Relaxed structures: HfPtSe2Te2

In HfPtSe2Te2, every Pt atom was replaced by Ti, Zr, Mo or W. Each began in the structure of HfPtSe2Te2, and the atoms and the lattice relaxed within its symmetry.

HfPtSe2Te2 (P2/m), unstable to distortion according to a learned potential, relaxed in PBEsol (Quantum ESPRESSO):
{"group": "P2/m", "cell": {"a": 6.115, "b": 3.791, "c": 6.275, "beta": 91.39}, "sites": [["Hf", "1a", 0, 0, 0], ["Pt", "1f", 0, 0.5, 0.5], ["Se", "2m", 0.2298, 0, 0.6481], ["Te", "2n", 0.3072, 0.5, 0.1742]]}

HfTiSe2Te2 (P2/m), relaxed in r2SCAN (VASP):
{"group": "P2/m", "cell": {"a": 6.542, "b": 3.761, "c": 6.766, "beta": 92.47}, "sites": [["Hf", "1a", 0, 0, 0], ["Se", "2m", 0.3302, 0, 0.7864], ["Te", "2n", 0.1869, 0.5, 0.2703], ["Ti", "1e", 0.5, 0.5, 0]]}

HfTiSe2Te2 (P2/m), relaxed in PBEsol (Quantum ESPRESSO):
{"group": "P2/m", "cell": {"a": 6.384, "b": 3.658, "c": 6.393, "beta": 91.68}, "sites": [["Hf", "1a", 0, 0, 0], ["Se", "2m", 0.2325, 0, 0.6659], ["Te", "2n", 0.2905, 0.5, 0.1854], ["Ti", "1f", 0, 0.5, 0.5]]}

HfZrSe2Te2 (P2/m), relaxed in r2SCAN (VASP):
{"group": "P2/m", "cell": {"a": 6.735, "b": 3.901, "c": 6.833, "beta": 93.33}, "sites": [["Hf", "1a", 0, 0, 0], ["Se", "2m", 0.3165, 0, 0.782], ["Te", "2n", 0.1786, 0.5, 0.2666], ["Zr", "1e", 0.5, 0.5, 0]]}

HfZrSe2Te2 (P2/m), relaxed in PBEsol (Quantum ESPRESSO):
{"group": "P2/m", "cell": {"a": 6.495, "b": 3.777, "c": 6.572, "beta": 92.32}, "sites": [["Hf", "1a", 0, 0, 0], ["Se", "2m", 0.2369, 0, 0.6799], ["Te", "2n", 0.2859, 0.5, 0.1762], ["Zr", "1f", 0, 0.5, 0.5]]}

HfMoSe2Te2 (P2/m), unstable to distortion according to a learned potential, relaxed in r2SCAN (VASP):
{"group": "P2/m", "cell": {"a": 6.298, "b": 3.632, "c": 6.899, "beta": 92.98}, "sites": [["Hf", "1a", 0, 0, 0], ["Mo", "1e", 0.5, 0.5, 0], ["Se", "2m", 0.3274, 0, 0.7766], ["Te", "2n", 0.1916, 0.5, 0.2743]]}

HfMoSe2Te2 (P2/m), unstable to distortion according to a learned potential, relaxed in PBEsol (Quantum ESPRESSO) (doubtful: it relaxed to a cell whose proportions differ from the given one's by over 8%):
{"group": "P2/m", "cell": {"a": 6.14, "b": 3.53, "c": 6.542, "beta": 91.65}, "sites": [["Hf", "1a", 0, 0, 0], ["Mo", "1e", 0.5, 0.5, 0], ["Se", "2m", 0.3337, 0, 0.7583], ["Te", "2n", 0.1873, 0.5, 0.2948]]}

HfWSe2Te2 (P2/m), unstable to distortion according to a learned potential, relaxed in PBEsol (Quantum ESPRESSO) (doubtful: it relaxed to a cell whose proportions differ from the given one's by over 8%):
{"group": "P2/m", "cell": {"a": 6.154, "b": 3.533, "c": 6.587, "beta": 91.56}, "sites": [["Hf", "1a", 0, 0, 0], ["Se", "2m", 0.3342, 0, 0.7602], ["Te", "2n", 0.1869, 0.5, 0.2921], ["W", "1e", 0.5, 0.5, 0]]}

HfZrSe2Te2 (P2/m), held on the lattice of HfPtSe2Te2, relaxed in r2SCAN (VASP):
{"group": "P2/m", "cell": {"a": 6.447, "b": 3.863, "c": 6.503, "beta": 90.61}, "sites": [["Hf", "1a", 0, 0, 0], ["Se", "2m", 0.3303, 0, 0.7635], ["Te", "2n", 0.1657, 0.5, 0.2823], ["Zr", "1e", 0.5, 0.5, 0]]}

HfZrSe2Te2 (P2/m), held on the lattice of HfPtSe2Te2, relaxed in PBEsol (Quantum ESPRESSO):
{"group": "P2/m", "cell": {"a": 6.115, "b": 3.791, "c": 6.275, "beta": 91.39}, "sites": [["Hf", "1a", 0, 0, 0], ["Se", "2m", 0.2577, 0, 0.671], ["Te", "2n", 0.3015, 0.5, 0.1702], ["Zr", "1f", 0, 0.5, 0.5]]}
